Crystal record: RuRh2Co2Al5 (P2/m)

RuRh2Co2Al5 was derived from Ru3Ni2Al5 (P2/m; itself made from RuAl by substitution) by replacing Ni by Co, then replacing 66.7% of the Ru by Rh in an ordered pattern.

The geometry is from r2SCAN (VASP, 450 eV cutoff) under symmetry constraints. Values from PBEsol (VASP) and the machine-learned potential PET-OMat-S follow a separate relaxation.

Computing times, on virtual CPUs of a shared Intel Xeon server
Method | k-points | One run
r2SCAN (VASP) | 5×11×5 | not given
r2SCAN (GPAW) | 5×11×5 | 4.6 min on 8 CPUs
PBEsol (VASP) | 5×11×5 | not given
v2-sregTM (VASP) | 5×11×5 | not given
PET-OMat-S | n/a | under 1 s on 1 CPU
One run is the wall time to compute the 10-atom cell from scratch, at fixed geometry with those k-points, plus any analysis of its bands, orbitals and charges, which differs between methods.

The properties listed below are for a state with no moment on Co. The density of states is a broadened average over interpolated bands, and can be 20% or more from the value at the Fermi level itself.

data_RuRh2Co2Al5
_symmetry_space_group_name_H-M 'P2/m'
_symmetry_Int_Tables_number 10
_cell_length_a 6.509
_cell_length_b 2.938
_cell_length_c 6.522
_cell_angle_alpha 90
_cell_angle_beta 90.11
_cell_angle_gamma 90
loop_
_atom_site_label
_atom_site_fract_x
_atom_site_fract_y
_atom_site_fract_z
Al1 0 0 0
Al2 0.391 0 0.207
Al3 0.1942 0 0.5926
Co1 0.0938 0.5 0.3008
Rh1 0.7033 0.5 0.0972
Ru1 0.5 0.5 0.5

Property | r2SCAN | PBEsol | PET-OMat-S
Formation energy (eV/atom) | −0.857 | −0.826 | −0.815
Volume per atom (Å³) | 12.47 | 12.43 | 12.78
Bulk modulus (GPa) | n/a | n/a | 185
Density of states within 0.4 eV of E_F (states/eV per atom) | 0.24 | 0.29 | n/a

It has no band gap in r2SCAN, and the states at the Fermi level are mainly Co d and Rh d.

At 0 K, PET-OMat-S finds no imaginary vibration in a supercell of 20 atoms. Its r2SCAN energy of mixing from Ru3Co2Al5 and Rh3Co2Al5 in the P2/m structure is −27 meV/atom.